Tetragonal ZnCoS2 from first principles

This crystal was derived from MnCoSe2 (P-4m2) by replacing Mn by Zn, then replacing Se by S.

How was it computed?
Structure relaxed by rVV10 in the program VASP. Also run on that structure: the hybrid HSE06 (our DFT code). Relaxed separately: r2SCAN+rVV10 (our DFT code).

Computing times, on virtual CPUs of a shared AMD EPYC server
Method | k-points | One run
rVV10 (VASP) | 8×8×8 | not given
r2SCAN+rVV10 (our DFT code) | 8×8×8 | 32 s on 2 CPUs
TASK (VASP) | 8×8×8 | not given
HSE06 (our DFT code) | 4×4×4 | 60 s on 2 CPUs
HSE12s (our DFT code) | 4×4×4 | 66 s on 2 CPUs
PBEsol+DMFT (w2dynamics) | 10×10×8 | not given
One run is the wall time to compute the 8-atom cell from scratch, at fixed geometry with those k-points, plus any analysis of its bands, orbitals and charges, which differs between methods. DMFT's k-points and times are for primitive cells, which can have fewer atoms, and one run covers its bands and all the iterations of its loop.

The formation energy's elemental references include the S8 molecule. Bulk ZnCoS2 was computed with one antiparallel order, which can lower its symmetry. At its relaxed geometry under rVV10, the parallel order ends about 170 meV per magnetic atom higher, and no other order was tried. The geometry comes from the rVV10 functional, which tends to make lattice constants too large, by up to about 3%.

Where are the atoms?
The crystal is tetragonal (P-4m2). Its 8-atom cell in POSCAR format:
ZnCoS2
1.0
-3.9567 -3.9567 0
-3.9567 3.9567 0
-3.9567 0 -4.8807
Zn Co S
2 2 4
Direct
0.5 0 0
0 0.5 0
0 0 0
0.5 0.5 0
0.8829 0.3829 0.7343
0.1171 0.1171 0.2657
0.3829 0.8829 0.7343
0.6171 0.6171 0.2657

What does the calculation predict?
Band gap (eV): rVV10 gives 0.41, HSE06 gives 2.84, r2SCAN+rVV10 gives 1.18
Formation energy (eV/atom): rVV10 gives −0.369, r2SCAN+rVV10 gives −0.541
Volume per atom (Å³): rVV10 gives 19.10, r2SCAN+rVV10 gives 18.82
Bulk modulus (GPa): r2SCAN+rVV10 gives 32

In rVV10 the gap is indirect; the valence edge is mainly Co d and S p; the conduction edge is mainly Co d. LDA in our DFT code disagrees on the volume per atom, giving 16.57 Å³. Dynamical mean-field theory (PBEsol+DMFT in w2dynamics; U = 7.3 eV and J = 0.88 eV on Co d; a static U of 3 eV on S p) describes the paramagnet at 600 K. Such results depend on U and J. The paramagnet is an insulator, but the Monte Carlo doesn't settle the size of its gap. It has unscreened d moments of up to 2.8 μB.

What has been measured?
A sample of this composition has been made, with a cell that fits P63mc (McCormick et al., 2023).

What is known of its stability?
At 0 K, r2SCAN+rVV10 finds no imaginary vibration at the zone centre.